Crystal record: Au6Cu (P4/mmm)

This crystal was derived from Au6Ag (P4/mmm) by replacing Ag by Cu.

The DFT code relaxed the cell in r2SCAN, with the DFT code's soft PAW datasets, plane waves to 500 eV, Gaussian smearing of 0.1 eV. A copy was also relaxed with the hybrid HSE06.

Computing times, on virtual CPUs of a shared AMD EPYC server
Method | k-points | One run
r2SCAN | 9×9×5 | 49 s on 1 CPU
r2SCAN+rVV10 | 9×9×5 | 22 s on 1 CPU
HISS+SOC | 7×7×4 | 78 s on 16 CPUs
HSE06 | 7×7×4 | 36 s on 4 CPUs
One run is the wall time to compute the 7-atom cell from scratch, at fixed geometry with those k-points, plus any analysis of its bands, orbitals and charges, which differs between methods.

The resistivity is only the part that phonons cause in a perfect, ordered crystal, by the Boltzmann equation with harmonic phonons and no thermal expansion. In tests, half of 74 compounds measured 1.1 to 2 times r2SCAN's value, or 1.2 to 2.1 times PBEsol's, in part from their defects. A quarter measured more, carbides often several times as much, and a few about a third less than was computed. Spin-orbit coupling is left out, and can matter with Au: in tests with Ta, W, Re, Ir and Pt, leaving it out put the resistivity 4 to 36% low. The mean over directions is the inverse of the mean conductivity, and is near a polycrystal's value. HSE06 tends to make a metal's bands too wide and its moments too large, so a GGA is often nearer to measurement.

Property | Method and value
Formation energy (eV/atom) | r2SCAN gives 0.044, HSE06 gives 0.052
Volume per atom (Å³) | r2SCAN gives 18.07, HSE06 gives 18.26
Resistivity from phonons at 300 K (mean over directions), in μΩ cm | r2SCAN gives 6.27

It has no band gap in r2SCAN. It has none in HISS+SOC or HSE06 either.

At 0 K, r2SCAN finds no imaginary vibration in a supercell of 126 atoms, though the machine-learned potential SevenNet-l3i5 finds almost no stiffness against one strain. In r2SCAN it is unstable against its elements.

data_Au6Cu
_symmetry_space_group_name_H-M 'P4/mmm'
_symmetry_Int_Tables_number 123
_cell_length_a 3.967
_cell_length_b 3.967
_cell_length_c 8.037
_cell_angle_alpha 90
_cell_angle_beta 90
_cell_angle_gamma 90
loop_
_atom_site_label
_atom_site_fract_x
_atom_site_fract_y
_atom_site_fract_z
Cu1 0 0 0
Au1 0 0 0.5
Au2 0.5 0.5 0
Au3 0 0.5 0.2537